Relaxed structures: SrS

In SrS, one S atom in 16 was replaced by O or I. All runs used one cell of 32 atoms, in which the atoms and the lattice relaxed.

O substituting for S in SrS (Fm-3m), 1 in 16, relaxed in PBEsol (VASP):
{"group": "Im-3m", "cell": {"a": 11.864}, "sites": [["O", "2a", 0, 0, 0], ["S", "6b", 0, 0, 0.5], ["S", "24h", 0, 0.2484, 0.2484], ["Sr", "8c", 0.25, 0.25, 0.25], ["Sr", "12d", 0, 0.25, 0.5], ["Sr", "12e", 0, 0, 0.2357]]}

O substituting for S in SrS (Fm-3m), 1 in 16, relaxed in PBE (SIESTA):
{"group": "Im-3m", "cell": {"a": 12.058}, "sites": [["O", "2a", 0, 0, 0], ["S", "6b", 0, 0, 0.5], ["S", "24h", 0, 0.2484, 0.2484], ["Sr", "8c", 0.25, 0.25, 0.25], ["Sr", "12d", 0, 0.25, 0.5], ["Sr", "12e", 0, 0, 0.2359]]}

I substituting for S in SrS (Fm-3m), 1 in 16, spin-polarized, relaxed in PBEsol (VASP):
{"group": "Im-3m", "cell": {"a": 12.014}, "sites": [["I", "2a", 0, 0, 0], ["S", "6b", 0, 0, 0.5], ["S", "24h", 0, 0.2494, 0.2494], ["Sr", "8c", 0.25, 0.25, 0.25], ["Sr", "12d", 0, 0.25, 0.5], ["Sr", "12e", 0, 0, 0.2648]]}

I substituting for S in SrS (Fm-3m), 1 in 16, spin-polarized, relaxed in PBE (SIESTA):
{"group": "Im-3m", "cell": {"a": 12.206}, "sites": [["I", "2a", 0, 0, 0], ["S", "6b", 0, 0, 0.5], ["S", "24h", 0, 0.2493, 0.2493], ["Sr", "8c", 0.25, 0.25, 0.25], ["Sr", "12d", 0, 0.25, 0.5], ["Sr", "12e", 0, 0, 0.2655]]}
